Relaxed structures: PtGe2

Biaxial strain was applied to PtGe2 in the (001) plane. Positive strain is tensile. The atoms and the rest of the lattice relaxed, so that the only stress is the imposed one.

PtGe2 (Pnnm), -2% biaxial strain in the (001) plane, relaxed in HSE06:
{"group": "Pnnm", "cell": {"a": 5.673, "b": 6.097, "c": 3.006}, "sites": [["Ge", "4g", 0.1712, 0.3746, 0], ["Pt", "2a", 0, 0, 0]]}

PtGe2 (Pnnm), -2% biaxial strain in the (001) plane, relaxed in HISS:
{"group": "Pnnm", "cell": {"a": 5.644, "b": 6.081, "c": 2.965}, "sites": [["Ge", "4g", 0.169, 0.3745, 0], ["Pt", "2a", 0, 0, 0]]}

PtGe2 (Pnnm), -1% biaxial strain in the (001) plane, relaxed in HSE06:
{"group": "Pnnm", "cell": {"a": 5.731, "b": 6.159, "c": 2.953}, "sites": [["Ge", "4g", 0.1684, 0.3732, 0], ["Pt", "2a", 0, 0, 0]]}

PtGe2 (Pnnm), -1% biaxial strain in the (001) plane, relaxed in HISS:
{"group": "Pnnm", "cell": {"a": 5.702, "b": 6.143, "c": 2.924}, "sites": [["Ge", "4g", 0.167, 0.3733, 0], ["Pt", "2a", 0, 0, 0]]}

PtGe2 (Pnnm), +1% biaxial strain in the (001) plane, relaxed in HSE06:
{"group": "Pnnm", "cell": {"a": 5.846, "b": 6.284, "c": 2.895}, "sites": [["Ge", "4g", 0.1659, 0.3717, 0], ["Pt", "2a", 0, 0, 0]]}

PtGe2 (Pnnm), +1% biaxial strain in the (001) plane, relaxed in HISS:
{"group": "Pnnm", "cell": {"a": 5.817, "b": 6.267, "c": 2.874}, "sites": [["Ge", "4g", 0.1649, 0.3722, 0], ["Pt", "2a", 0, 0, 0]]}

PtGe2 (Pnnm), +2% biaxial strain in the (001) plane, relaxed in HSE06:
{"group": "Pnnm", "cell": {"a": 5.904, "b": 6.346, "c": 2.874}, "sites": [["Ge", "4g", 0.1652, 0.3713, 0], ["Pt", "2a", 0, 0, 0]]}

PtGe2 (Pnnm), +2% biaxial strain in the (001) plane, relaxed in HISS:
{"group": "Pnnm", "cell": {"a": 5.874, "b": 6.329, "c": 2.852}, "sites": [["Ge", "4g", 0.164, 0.3719, 0], ["Pt", "2a", 0, 0, 0]]}

PtGe2 (Pnnm), +2% biaxial strain in the (001) plane, other dimensions held, relaxed in r2SCAN:
{"group": "Pnnm", "cell": {"a": 5.879, "b": 6.357, "c": 2.956}, "sites": [["Ge", "4g", 0.1676, 0.3725, 0], ["Pt", "2a", 0, 0, 0]]}

PtGe2 (Pnnm), +2% biaxial strain in the (001) plane, other dimensions held, relaxed in HSE06:
{"group": "Pnnm", "cell": {"a": 5.904, "b": 6.346, "c": 2.919}, "sites": [["Ge", "4g", 0.167, 0.3717, 0], ["Pt", "2a", 0, 0, 0]]}

PtGe2 (Pnnm), +2% biaxial strain in the (001) plane, other dimensions held, relaxed in HISS:
{"group": "Pnnm", "cell": {"a": 5.874, "b": 6.329, "c": 2.897}, "sites": [["Ge", "4g", 0.1658, 0.3722, 0], ["Pt", "2a", 0, 0, 0]]}
